CrZr2NbN4 (I-4m2)

This crystal was modelled from CrTi2NbN4 (I-4m2; itself made from TiN by substitution) by replacing Ti by Zr.

Method
r2SCAN: meta-GGA DFT (VASP), gave the structure
PBEsol: plane-wave DFT (VASP), relaxed for itself
PET-OMat-S: machine-learned potential, relaxed for itself

Computing times, on virtual CPUs of a shared Intel Xeon server
Method | k-points | One run
r2SCAN (VASP) | 12×12×12 | not given
PBEsol (VASP) | 12×12×12 | not given
PET-OMat-S | n/a | under 1 s on 1 CPU
PBEsol+DMFT (w2dynamics) | 12×12×12 | 14 min on 8 CPUs
One run is the wall time to compute the 8-atom cell from scratch, at fixed geometry with those k-points, plus any analysis of its bands, orbitals and charges, which differs between methods. DMFT's k-points and times are for primitive cells, which can have fewer atoms, and one run covers its bands and all the iterations of its loop.

r2SCAN tends to overstate a metal's moments. The density of states is a broadened average over interpolated bands, and can be 20% or more from the value at the Fermi level itself. Bulk CrZr2NbN4 was computed with parallel spins. At its relaxed geometry under PBEsol, one antiparallel start ends about 180 meV per magnetic atom higher, and no other order was tried.

Structure
data_CrZr2NbN4
_symmetry_space_group_name_H-M 'I-4m2'
_symmetry_Int_Tables_number 119
_cell_length_a 4.48
_cell_length_b 4.48
_cell_length_c 8.888
_cell_angle_alpha 90
_cell_angle_beta 90
_cell_angle_gamma 90
loop_
_atom_site_label
_atom_site_fract_x
_atom_site_fract_y
_atom_site_fract_z
N1 0 0 0.2611
N2 0.5 0 0.0001
Zr1 0 0 0
Zr2 0.5 0 0.25
Cr1 0 0 0.5
Nb1 0 0.5 0.25

Properties
Property | r2SCAN | PBEsol | PET-OMat-S
Formation energy (eV/atom) | −1.465 | −1.388 | −1.213
Spin moment per atom (μB) | 0.42 | 0.36 | n/a
Volume per atom (Å³) | 11.15 | 10.81 | 11.20
Bulk modulus (GPa) | n/a | n/a | 264
Density of states at E_F (states/eV per atom) | 0.32 | 0.42 | n/a

It has no band gap in r2SCAN, and the states at the Fermi level are mainly Nb d, Cr d and Zr d. Dynamical mean-field theory (PBEsol+DMFT in w2dynamics; U = 5.7 eV and J = 0.7 eV on Cr d; U = 3.1 eV and J = 0.48 eV on Nb d; a static U of 6 eV on N p) describes the paramagnet at 600 K. Such results depend on U and J, and some true Mott insulators stay metals. The paramagnet is a bad metal, in which d electrons of Cr scatter too strongly to form quasiparticles, so it has no mass enhancement. It has unscreened d moments of up to 3.1 μB.

Stability
At 0 K, PET-OMat-S finds no imaginary vibration in a supercell of 64 atoms.